Crystal record: Ba2Cd6BiSb (Amm2)

Ba2Cd6BiSb was built from BaIn3Bi (I4mm) by replacing 50% of the Bi by Sb in an ordered pattern, then replacing In by Cd.

Structure relaxed by r2SCAN in our DFT code. Relaxed separately: PBEsol (our DFT code) and the machine-learned potential PET-OMat-S.

Computing times, on virtual CPUs of a shared Intel Xeon server
Method | k-points | One run
r2SCAN (our DFT code) | 5×5×5 | 2.7 min on 2 CPUs
PBEsol (our DFT code) | 5×5×5 | 2.4 min on 1 CPU
r2SCAN+SOC (our DFT code) | 5×5×5 | 2.4 min on 4 CPUs
rMS-RPBEl (VASP) | 5×5×5 | not given
HISS (our DFT code) | 5×5×5 | 2.4 min on 8 CPUs
HSE06 (our DFT code) | 5×5×5 | 2.3 min on 8 CPUs
PET-OMat-S | n/a | under 1 s on 1 CPU
One run is the wall time to compute the 10-atom cell from scratch, at fixed geometry with those k-points, plus any analysis of its bands, orbitals and charges, which differs between methods.

The density of states is a broadened average over interpolated bands, and can be 20% or more from the value at the Fermi level itself.

Property | r2SCAN | PBEsol | PET-OMat-S
Formation energy (eV/atom) | −0.505 | −0.425 | −0.419
Volume per atom (Å³) | 29.85 | 28.54 | 30.80
Bulk modulus (GPa) | n/a | 42 | 35
Density of states at E_F (states/eV per atom) | 0.20 | 0.23 | n/a
Shear modulus (GPa) | n/a | 18 | 15
Debye temperature from elasticity (K) | n/a | 171 | 156
Highest phonon at Γ (cm⁻¹) | 153 | 161 | 146

It has no band gap in r2SCAN. It has none in HISS or HSE06 either. Local-orbital vdW-DF2 in the program SIESTA disagrees on the volume per atom, giving 34.52 Å³.

At 0 K, r2SCAN finds no imaginary vibration at the zone centre.

data_Ba2Cd6BiSb
_symmetry_space_group_name_H-M 'Amm2'
_symmetry_Int_Tables_number 38
_cell_length_a 6.893
_cell_length_b 6.892
_cell_length_c 12.565
_cell_angle_alpha 90
_cell_angle_beta 90
_cell_angle_gamma 90
loop_
_atom_site_label
_atom_site_fract_x
_atom_site_fract_y
_atom_site_fract_z
Cd1 0.5 0 0.1299
Cd2 0 0 0.63
Cd3 0.2431 0.2426 0.2453
Ba1 0 0 0.004
Ba2 0.5 0 0.507
Sb1 0 0 0.402
Bi1 0.5 0 0.8961